LaAl6 (P4/nbm)

The starting structure is that of LaGa6 (P4/nbm), with Ga replaced by Al.

PBEsol: plane-wave DFT (VASP), gave the structure
MACE-MPA-0: machine-learned potential, relaxed for itself

Computing times, on virtual CPUs of a shared server
Method | k-points | One run
PBEsol (VASP) | 6×6×4 | 4 min on 1 CPU
rSCAN (VASP) | 6×6×4 | 2.3 min on 8 CPUs
MACE-MPA-0 | n/a | under 1 s on 1 CPU
One run is the wall time to compute the 14-atom cell from scratch, at fixed geometry with those k-points, plus any analysis of its bands, orbitals and charges, which differs between methods.

The density of states is a broadened average over interpolated bands, and can be 20% or more from the value at the Fermi level itself.

{"space_group": "P4/nbm (No. 125, origin choice 1)", "abc_angstrom": [5.959, 5.959, 7.972], "angles": [90, 90, 90], "sites": [["Al", "4g", 0, 0, 0.162], ["Al", "8m", 0.3208, 0.1792, 0.3558], ["La", "2c", 0, 0.5, 0]]}

At 0 K, MACE-MPA-0 finds no imaginary vibration in a supercell of 56 atoms.

Property | Method and value
Formation energy (eV/atom) | PBEsol gives −0.196, MACE-MPA-0 gives −0.203
Volume per atom (Å³) | PBEsol gives 20.22, MACE-MPA-0 gives 20.42
Bulk modulus (GPa) | MACE-MPA-0 gives 76
Density of states within 0.4 eV of E_F (states/eV per atom) | PBEsol gives 0.31

It has no band gap in PBEsol, and the states at the Fermi level are mainly Al p and La d.